Crystal record: MoPt4Se10 (C2/m)

This crystal was modelled from TaPt4Se10 (C2/m; itself made from PtSe2 by substitution) by replacing Ta by Mo.

We optimised the atoms and lattice with plane-wave r2SCAN+rVV10 in VASP, keeping the symmetry. For comparison we relaxed it with rev-vdW-DF2 (VASP).

Computing times, on virtual CPUs of a shared Intel Xeon server
Method | k-points | One run
r2SCAN+rVV10 (VASP) | 9×9×2 | not given
rev-vdW-DF2 (VASP) | 9×9×2 | not given
MVS (VASP) | 9×9×2 | not given
PBEsol+DMFT (w2dynamics) | 10×10×2 | 17 min on 16 CPUs
One run is the wall time to compute the 15-atom cell from scratch, at fixed geometry with those k-points, plus any analysis of its bands, orbitals and charges, which differs between methods. DMFT's k-points and times are for primitive cells, which can have fewer atoms, and one run covers its bands and all the iterations of its loop.

A machine-learned potential finds that this structure, once disturbed, distorts and gains at least 33 meV per atom. r2SCAN+rVV10 tends to overstate a metal's moments. The density of states is a broadened average over interpolated bands, and can be 20% or more from the value at the Fermi level itself. The spins were started parallel, and another order may lie lower.

Method | Formation energy (eV/atom) | Spin moment per atom (μB) | Volume per atom (Å³) | Density of states within 0.4 eV of E_F (states/eV per atom)
r2SCAN+rVV10 | −0.415 | 0.15 | 21.57 | 0.23
rev-vdW-DF2 | −0.319 | 0.08 | 21.01 | 0.41

It has no band gap in r2SCAN+rVV10, and the states at the Fermi level are mainly Se p and Mo d. Dynamical mean-field theory (PBEsol+DMFT in w2dynamics; U = 3.2 eV and J = 0.53 eV on Mo d; a static U of 3 eV on Se p) describes the paramagnet at 600 K. Such results depend on U and J, and some true Mott insulators stay metals. The paramagnet is a bad metal, in which d electrons of Mo scatter too strongly to form quasiparticles, so it has no mass enhancement. It has unscreened d moments of up to 1.9 μB.

The crystal is monoclinic (C2/m). Its primitive cell in extended XYZ format, in Å:
15
Lattice="6.2998 -1.8523 -0.2331 6.2998 1.8523 -0.2331 -1.5587 0 13.9195" pbc="T T T"
Se 4.646 0 11.089
Se 8.023 0 10.565
Se 10.821 0 -0.174
Se 0.219 0 13.628
Se 3.018 0 2.888
Se 6.395 0 2.364
Se 7.768 0 5.526
Se 11.097 0 4.866
Se -0.057 0 8.587
Se 3.273 0 7.927
Mo 6.3 0 -0.233
Pt 7.91 0 8.039
Pt 0.053 0 11.093
Pt 10.988 0 2.36
Pt 3.131 0 5.414